Relaxed structures: Hf2ZrWC4

Biaxial strain was applied to Hf2ZrWC4 in the (100) plane. Positive strain is tensile. Indices refer to the conventional cell of the ordered crystal (C2/m). On the hexagonal axes of the simpler crystal in which Zr and W aren't told apart, (100) is of the type {0001}. The atoms and the rest of the lattice relaxed, so that the only stress is the imposed one.

Hf2ZrWC4 (C2/m), relaxed in r2SCAN (VASP):
{"group": "C2/m", "cell": {"a": 10.733, "b": 3.23, "c": 5.59, "beta": 100.11}, "sites": [["C", "4i", 0.1209, 0, 0.3837], ["C", "4i", 0.1241, 0.5, 0.8637], ["Hf", "4i", 0.2471, 0.5, 0.251], ["W", "2d", 0, 0.5, 0.5], ["Zr", "2a", 0, 0, 0]]}

Hf2ZrWC4 (C2/m), -0.5% biaxial strain in the (100) plane, relaxed in r2SCAN (VASP):
{"group": "C2/m", "cell": {"a": 10.762, "b": 3.213, "c": 5.562, "beta": 100.03}, "sites": [["C", "4i", 0.1209, 0, 0.3836], ["C", "4i", 0.1241, 0.5, 0.8638], ["Hf", "4i", 0.2469, 0.5, 0.2507], ["W", "2d", 0, 0.5, 0.5], ["Zr", "2a", 0, 0, 0]]}

Hf2ZrWC4 (C2/m), -0.5% biaxial strain in the (100) plane, relaxed in PBEsol (GPAW):
{"group": "C2/m", "cell": {"a": 10.711, "b": 3.195, "c": 5.532, "beta": 100.02}, "sites": [["C", "4i", 0.1199, 0, 0.3831], ["C", "4i", 0.1231, 0.5, 0.8637], ["Hf", "4i", 0.2467, 0.5, 0.2504], ["W", "2d", 0, 0.5, 0.5], ["Zr", "2a", 0, 0, 0]]}

Hf2ZrWC4 (C2/m), -0.5% biaxial strain in the (100) plane, relaxed in PBE (CP2K):
{"group": "C2/m", "cell": {"a": 10.776, "b": 3.216, "c": 5.57, "beta": 100.05}, "sites": [["C", "4i", 0.1206, 0, 0.3845], ["C", "4i", 0.1242, 0.5, 0.8628], ["Hf", "4i", 0.2469, 0.5, 0.2507], ["W", "2d", 0, 0.5, 0.5], ["Zr", "2a", 0, 0, 0]]}

Hf2ZrWC4 (C2/m), -1% biaxial strain in the (100) plane, relaxed in r2SCAN (VASP):
{"group": "C2/m", "cell": {"a": 10.792, "b": 3.197, "c": 5.534, "beta": 99.95}, "sites": [["C", "4i", 0.1209, 0, 0.3836], ["C", "4i", 0.1242, 0.5, 0.8639], ["Hf", "4i", 0.2467, 0.5, 0.2505], ["W", "2d", 0, 0.5, 0.5], ["Zr", "2a", 0, 0, 0]]}

Hf2ZrWC4 (C2/m), -1% biaxial strain in the (100) plane, relaxed in PBEsol (GPAW):
{"group": "C2/m", "cell": {"a": 10.744, "b": 3.179, "c": 5.504, "beta": 99.94}, "sites": [["C", "4i", 0.1199, 0, 0.3831], ["C", "4i", 0.1232, 0.5, 0.8638], ["Hf", "4i", 0.2465, 0.5, 0.2502], ["W", "2d", 0, 0.5, 0.5], ["Zr", "2a", 0, 0, 0]]}

Hf2ZrWC4 (C2/m), -1% biaxial strain in the (100) plane, relaxed in PBE (CP2K):
{"group": "C2/m", "cell": {"a": 10.806, "b": 3.2, "c": 5.542, "beta": 99.97}, "sites": [["C", "4i", 0.1206, 0, 0.3844], ["C", "4i", 0.1243, 0.5, 0.8629], ["Hf", "4i", 0.2468, 0.5, 0.2505], ["W", "2d", 0, 0.5, 0.5], ["Zr", "2a", 0, 0, 0]]}

Hf2ZrWC4 (C2/m), -1.5% biaxial strain in the (100) plane, relaxed in r2SCAN (VASP):
{"group": "C2/m", "cell": {"a": 10.822, "b": 3.181, "c": 5.506, "beta": 99.86}, "sites": [["C", "4i", 0.1209, 0, 0.3835], ["C", "4i", 0.1242, 0.5, 0.864], ["Hf", "4i", 0.2466, 0.5, 0.2502], ["W", "2d", 0, 0.5, 0.5], ["Zr", "2a", 0, 0, 0]]}

Hf2ZrWC4 (C2/m), -1.5% biaxial strain in the (100) plane, relaxed in PBEsol (GPAW):
{"group": "C2/m", "cell": {"a": 10.777, "b": 3.162, "c": 5.476, "beta": 99.85}, "sites": [["C", "4i", 0.1199, 0, 0.3831], ["C", "4i", 0.1232, 0.5, 0.8638], ["Hf", "4i", 0.2463, 0.5, 0.2499], ["W", "2d", 0, 0.5, 0.5], ["Zr", "2a", 0, 0, 0]]}

Hf2ZrWC4 (C2/m), -1.5% biaxial strain in the (100) plane, relaxed in PBE (CP2K):
{"group": "C2/m", "cell": {"a": 10.837, "b": 3.184, "c": 5.514, "beta": 99.88}, "sites": [["C", "4i", 0.1206, 0, 0.3844], ["C", "4i", 0.1244, 0.5, 0.863], ["Hf", "4i", 0.2466, 0.5, 0.2502], ["W", "2d", 0, 0.5, 0.5], ["Zr", "2a", 0, 0, 0]]}

Hf2ZrWC4 (C2/m), -1.5% biaxial strain in the (100) plane, other dimensions held, relaxed in r2SCAN (VASP):
{"group": "C2/m", "cell": {"a": 10.728, "b": 3.181, "c": 5.506, "beta": 99.96}, "sites": [["C", "4i", 0.1209, 0, 0.3835], ["C", "4i", 0.1242, 0.5, 0.864], ["Hf", "4i", 0.2467, 0.5, 0.2504], ["W", "2d", 0, 0.5, 0.5], ["Zr", "2a", 0, 0, 0]]}

Hf2ZrWC4 (C2/m), -1.5% biaxial strain in the (100) plane, other dimensions held, relaxed in PBEsol (GPAW):
{"group": "C2/m", "cell": {"a": 10.673, "b": 3.162, "c": 5.476, "beta": 99.96}, "sites": [["C", "4i", 0.12, 0, 0.383], ["C", "4i", 0.1232, 0.5, 0.8639], ["Hf", "4i", 0.2465, 0.5, 0.2501], ["W", "2d", 0, 0.5, 0.5], ["Zr", "2a", 0, 0, 0]]}

Hf2ZrWC4 (C2/m), -1.5% biaxial strain in the (100) plane, other dimensions held, relaxed in PBE (CP2K):
{"group": "C2/m", "cell": {"a": 10.741, "b": 3.184, "c": 5.514, "beta": 99.98}, "sites": [["C", "4i", 0.1207, 0, 0.3844], ["C", "4i", 0.1243, 0.5, 0.863], ["Hf", "4i", 0.2467, 0.5, 0.2504], ["W", "2d", 0, 0.5, 0.5], ["Zr", "2a", 0, 0, 0]]}
